Relaxed structures: IrCuO3

In IrCuO3, a fraction x of the O atoms was replaced by S. Every composition used one cell of 10 atoms with 6 of these sites, and the atoms and the lattice relaxed.

Ir2Cu2SO5 (Cm), relaxed in PBEsol (VASP):
{"group": "Cm", "cell": {"a": 5.386, "b": 8.537, "c": 5.93, "beta": 114.84}, "sites": [["Cu", "2a", 0.1895, 0, 0.3448], ["Cu", "2a", 0.2719, 0.5, 0.6174], ["Ir", "4b", 0.0099, 0.3438, 0.0101], ["O", "2a", 0.2553, 0.5, 0.2592], ["O", "4b", 0.2504, 0.3298, 0.8286], ["O", "4b", 0.275, 0.1761, 0.1956], ["S", "2a", 0.2127, 0, 0.7099]]}

Ir2Cu2S3O3 (Cm), relaxed in PBEsol (VASP):
{"group": "Cm", "cell": {"a": 5.586, "b": 9.634, "c": 6.086, "beta": 117.25}, "sites": [["Cu", "2a", 0.0731, 0, 0.2451], ["Cu", "2a", 0.3015, 0.5, 0.6845], ["Ir", "4b", 0.022, 0.334, 0.0161], ["O", "2a", 0.064, 0.5, 0.8401], ["O", "4b", 0.4385, 0.316, 0.2016], ["S", "2a", 0.4897, 0, 0.2837], ["S", "4b", 0.0754, 0.1792, 0.7556]]}

Ir2Cu2S5O (P1), relaxed in PBEsol (VASP):
10
Lattice="2.9134 -5.098 -0.2155 3.0486 5.1845 0.1714 -2.7868 0.1885 5.1446" pbc="T T T"
Ir 2.951 -1.763 -0.051
Ir 2.941 1.738 0.101
O 1.109 1.834 1.121
S 1.035 -1.828 1.273
S 3.878 -0.042 1.27
Cu 0.189 0.238 1.679
Cu 3.118 0.276 3.368
S 1.999 -1.59 3.736
S -0.618 0.235 3.881
S 2.061 2.089 3.98

IrCuS3 (C2/m), relaxed in PBEsol (VASP):
{"group": "C2/m", "cell": {"a": 6.057, "b": 10.652, "c": 5.903, "beta": 119.22}, "sites": [["Cu", "4i", 0.1669, 0, 0.3346], ["Ir", "4g", 0, 0.3337, 0], ["S", "4i", 0.2463, 0, 0.7545], ["S", "8j", 0.2029, 0.3214, 0.7518]]}
